CsNaMg2Bi2 (P4mm)

This crystal was built from CsNaMg2P2 (P4mm) by replacing P by Bi.

How was it computed?
Structure relaxed by r2SCAN in the program VASP. Relaxed separately: PBEsol (VASP).

Computing times, on virtual CPUs of a shared AMD EPYC server
Method | k-points | One run
r2SCAN (VASP) | 5×5×3 | not given
PBEsol (VASP) | 5×5×3 | not given
SCAN (GPAW) | 5×5×3 | 7.1 min on 2 CPUs
M05-2X (VASP) | 3×3×2 | not given
HSE06 (VASP) | 3×3×2 | not given
One run is the wall time to compute the 6-atom cell from scratch, at fixed geometry with those k-points, plus any analysis of its bands, orbitals and charges, which differs between methods.

Spin-orbit coupling is left out of the properties listed below, though the crystal holds Bi. For the thermal conductivity, force constants were fitted to randomly displaced supercells, with k-meshes of their own, for the phonons' Boltzmann equation with three-phonon, four-phonon and isotope scattering. The crystal is perfect, ordered and at its 0 K volume, and conduction and scattering by electrons are left out. With r2SCAN or PBEsol, half of about 90 measured crystals came within a fifth and nine in ten within a factor of 2, not counting the softest and most anharmonic, for which no value is given. Where no program gave Born charges under r2SCAN, PBEsol's were used, which in eleven tests changed a value by up to 4%. A random alloy can conduct several times less than an ordered one, and tens of times less if its masses differ widely. A learned potential lacks long-range dipole forces, and is typically 10 to 25% from DFT.

Where are the atoms?
The crystal is tetragonal (P4mm). Its primitive cell in JSON:
{"lattice_angstrom": [[4.828, 0.0, 0.0], [0.0, 4.828, 0.0], [0.0, 0.0, 9.3771]], "species": ["Na", "Mg", "Mg", "Bi", "Bi", "Cs"], "fractional": [[0.5, 0.5, 0.3605], [0.5, 0.0, 0.6157], [0.0, 0.5, 0.6157], [0.0, 0.0, 0.4189], [0.5, 0.5, 0.7933], [0.0, 0.0, 0.9922]]}

What does the calculation predict?
Method | Band gap (eV) | Formation energy (eV/atom) | Volume per atom (Å³) | Mean lattice thermal conductivity at 300 K (W/(m K))
r2SCAN | 0.62 | −0.557 | 36.43 | 1.70
PBEsol | 0.19 | −0.442 | 35.18 | 1.61

In r2SCAN the gap is indirect; the valence edge is mainly Bi p. M05-2X typically makes a semiconductor's gap 2.1 eV too wide. The hybrid M05-2X in the program VASP disagrees on the band gap, giving 2.72 eV. The machine-learned potential PET-OMat-S disagrees on the mean lattice thermal conductivity at 300 K, giving 1.13 W/(m K).

What is known of its stability?
At 0 K, PBEsol finds no imaginary vibration at the zone centre.